Relaxed structures: TiMo3Se5Te3

Biaxial strain was applied to TiMo3Se5Te3 in the (100) plane. Positive strain is tensile. Indices refer to the conventional cell of the ordered crystal (Cm). The atoms and the rest of the lattice relaxed, so that the only stress is the imposed one.

TiMo3Se5Te3 (Cm), relaxed in rev-vdW-DF2 (VASP):
{"group": "Cm", "cell": {"a": 27.833, "b": 3.319, "c": 5.998, "beta": 101.68}, "sites": [["Mo", "2a", 0.1212, 0, 0.4412], ["Mo", "2a", 0.1217, 0.5, 0.9516], ["Mo", "2a", 0.3772, 0.5, 0.5664], ["Se", "2a", 0.0606, 0.5, 0.219], ["Se", "2a", 0.0623, 0, 0.7218], ["Se", "2a", 0.1822, 0.5, 0.3353], ["Se", "2a", 0.3152, 0, 0.6619], ["Se", "2a", 0.4388, 0, 0.7791], ["Te", "2a", 0.1903, 0, 0.8393], ["Te", "2a", 0.3067, 0.5, 0.1613], ["Te", "2a", 0.447, 0.5, 0.2915], ["Ti", "2a", 0.3768, 0, 0.0315]]}

TiMo3Se5Te3 (Cm), +0.75% biaxial strain in the (100) plane, relaxed in r2SCAN+D3(BJ) (VASP):
{"group": "Cm", "cell": {"a": 27.656, "b": 3.361, "c": 6.044, "beta": 101.92}, "sites": [["Mo", "2a", 0.1228, 0, 0.4337], ["Mo", "2a", 0.3783, 0, 0.047], ["Mo", "2a", 0.3787, 0.5, 0.5584], ["Se", "2a", 0.0621, 0.5, 0.2235], ["Se", "2a", 0.1839, 0.5, 0.3397], ["Se", "2a", 0.3184, 0, 0.6638], ["Se", "2a", 0.4369, 0.5, 0.2767], ["Se", "2a", 0.4388, 0, 0.7787], ["Te", "2a", 0.0543, 0, 0.712], ["Te", "2a", 0.192, 0, 0.8407], ["Te", "2a", 0.3104, 0.5, 0.1592], ["Ti", "2a", 0.1232, 0.5, 0.9665]]}

TiMo3Se5Te3 (Cm), +0.75% biaxial strain in the (100) plane, relaxed in rev-vdW-DF2 (VASP):
{"group": "Cm", "cell": {"a": 27.705, "b": 3.344, "c": 6.043, "beta": 101.86}, "sites": [["Mo", "2a", 0.1228, 0, 0.4331], ["Mo", "2a", 0.3783, 0, 0.0478], ["Mo", "2a", 0.3787, 0.5, 0.5588], ["Se", "2a", 0.0612, 0.5, 0.2212], ["Se", "2a", 0.1848, 0.5, 0.339], ["Se", "2a", 0.3177, 0, 0.6643], ["Se", "2a", 0.4376, 0.5, 0.2781], ["Se", "2a", 0.4394, 0, 0.7806], ["Te", "2a", 0.0534, 0, 0.7092], ["Te", "2a", 0.193, 0, 0.8392], ["Te", "2a", 0.3097, 0.5, 0.16], ["Ti", "2a", 0.1233, 0.5, 0.9686]]}

TiMo3Se5Te3 (Cm), +1.5% biaxial strain in the (100) plane, relaxed in r2SCAN+D3(BJ) (VASP):
{"group": "Cm", "cell": {"a": 27.539, "b": 3.386, "c": 6.089, "beta": 102.1}, "sites": [["Mo", "2a", 0.1229, 0, 0.4332], ["Mo", "2a", 0.3783, 0, 0.0463], ["Mo", "2a", 0.3786, 0.5, 0.5583], ["Se", "2a", 0.062, 0.5, 0.2243], ["Se", "2a", 0.1841, 0.5, 0.3411], ["Se", "2a", 0.3184, 0, 0.6632], ["Se", "2a", 0.4369, 0.5, 0.2765], ["Se", "2a", 0.4388, 0, 0.7783], ["Te", "2a", 0.0548, 0, 0.7125], ["Te", "2a", 0.1916, 0, 0.8408], ["Te", "2a", 0.3104, 0.5, 0.1584], ["Ti", "2a", 0.1233, 0.5, 0.9671]]}

TiMo3Se5Te3 (Cm), +1.5% biaxial strain in the (100) plane, relaxed in rev-vdW-DF2 (VASP):
{"group": "Cm", "cell": {"a": 27.588, "b": 3.368, "c": 6.088, "beta": 102.04}, "sites": [["Mo", "2a", 0.1229, 0, 0.4328], ["Mo", "2a", 0.3783, 0, 0.0471], ["Mo", "2a", 0.3787, 0.5, 0.5587], ["Se", "2a", 0.0612, 0.5, 0.2217], ["Se", "2a", 0.1849, 0.5, 0.3399], ["Se", "2a", 0.3176, 0, 0.6637], ["Se", "2a", 0.4375, 0.5, 0.278], ["Se", "2a", 0.4394, 0, 0.7802], ["Te", "2a", 0.0537, 0, 0.7099], ["Te", "2a", 0.1927, 0, 0.8397], ["Te", "2a", 0.3097, 0.5, 0.1593], ["Ti", "2a", 0.1233, 0.5, 0.969]]}

TiMo3Se5Te3 (Cm), +2.25% biaxial strain in the (100) plane, relaxed in r2SCAN+D3(BJ) (VASP):
{"group": "Cm", "cell": {"a": 27.389, "b": 3.411, "c": 6.134, "beta": 102.32}, "sites": [["Mo", "2a", 0.123, 0, 0.433], ["Mo", "2a", 0.3783, 0, 0.0454], ["Mo", "2a", 0.3785, 0.5, 0.5579], ["Se", "2a", 0.0619, 0.5, 0.2257], ["Se", "2a", 0.1844, 0.5, 0.3433], ["Se", "2a", 0.3182, 0, 0.6624], ["Se", "2a", 0.4368, 0.5, 0.2763], ["Se", "2a", 0.4388, 0, 0.7778], ["Te", "2a", 0.0555, 0, 0.7127], ["Te", "2a", 0.191, 0, 0.8406], ["Te", "2a", 0.3103, 0.5, 0.1572], ["Ti", "2a", 0.1234, 0.5, 0.9678]]}

TiMo3Se5Te3 (Cm), +2.25% biaxial strain in the (100) plane, relaxed in rev-vdW-DF2 (VASP):
{"group": "Cm", "cell": {"a": 27.466, "b": 3.393, "c": 6.133, "beta": 102.22}, "sites": [["Mo", "2a", 0.1229, 0, 0.4323], ["Mo", "2a", 0.3783, 0, 0.0465], ["Mo", "2a", 0.3786, 0.5, 0.5587], ["Se", "2a", 0.0612, 0.5, 0.2223], ["Se", "2a", 0.1851, 0.5, 0.3409], ["Se", "2a", 0.3175, 0, 0.6633], ["Se", "2a", 0.4374, 0.5, 0.2778], ["Se", "2a", 0.4394, 0, 0.7798], ["Te", "2a", 0.0541, 0, 0.7104], ["Te", "2a", 0.1925, 0, 0.84], ["Te", "2a", 0.3097, 0.5, 0.1586], ["Ti", "2a", 0.1234, 0.5, 0.9696]]}

TiMo3Se5Te3 (Cm), +2.25% biaxial strain in the (100) plane, other dimensions held, relaxed in r2SCAN+D3(BJ) (VASP):
{"group": "Cm", "cell": {"a": 27.788, "b": 3.411, "c": 6.134, "beta": 102.01}, "sites": [["Mo", "2a", 0.1229, 0, 0.4325], ["Mo", "2a", 0.3783, 0, 0.0464], ["Mo", "2a", 0.3786, 0.5, 0.5587], ["Se", "2a", 0.0627, 0.5, 0.2261], ["Se", "2a", 0.1833, 0.5, 0.3407], ["Se", "2a", 0.3192, 0, 0.6647], ["Se", "2a", 0.4361, 0.5, 0.2758], ["Se", "2a", 0.4381, 0, 0.7772], ["Te", "2a", 0.056, 0, 0.7133], ["Te", "2a", 0.1903, 0, 0.8388], ["Te", "2a", 0.3113, 0.5, 0.1594], ["Ti", "2a", 0.1232, 0.5, 0.9663]]}

TiMo3Se5Te3 (Cm), +2.25% biaxial strain in the (100) plane, other dimensions held, relaxed in rev-vdW-DF2 (VASP):
{"group": "Cm", "cell": {"a": 27.86, "b": 3.393, "c": 6.133, "beta": 101.94}, "sites": [["Mo", "2a", 0.1228, 0, 0.432], ["Mo", "2a", 0.3784, 0, 0.0474], ["Mo", "2a", 0.3787, 0.5, 0.5593], ["Se", "2a", 0.062, 0.5, 0.2229], ["Se", "2a", 0.184, 0.5, 0.3386], ["Se", "2a", 0.3186, 0, 0.6654], ["Se", "2a", 0.4367, 0.5, 0.2773], ["Se", "2a", 0.4387, 0, 0.7792], ["Te", "2a", 0.0547, 0, 0.7108], ["Te", "2a", 0.1917, 0, 0.8382], ["Te", "2a", 0.3107, 0.5, 0.1605], ["Ti", "2a", 0.1232, 0.5, 0.9683]]}
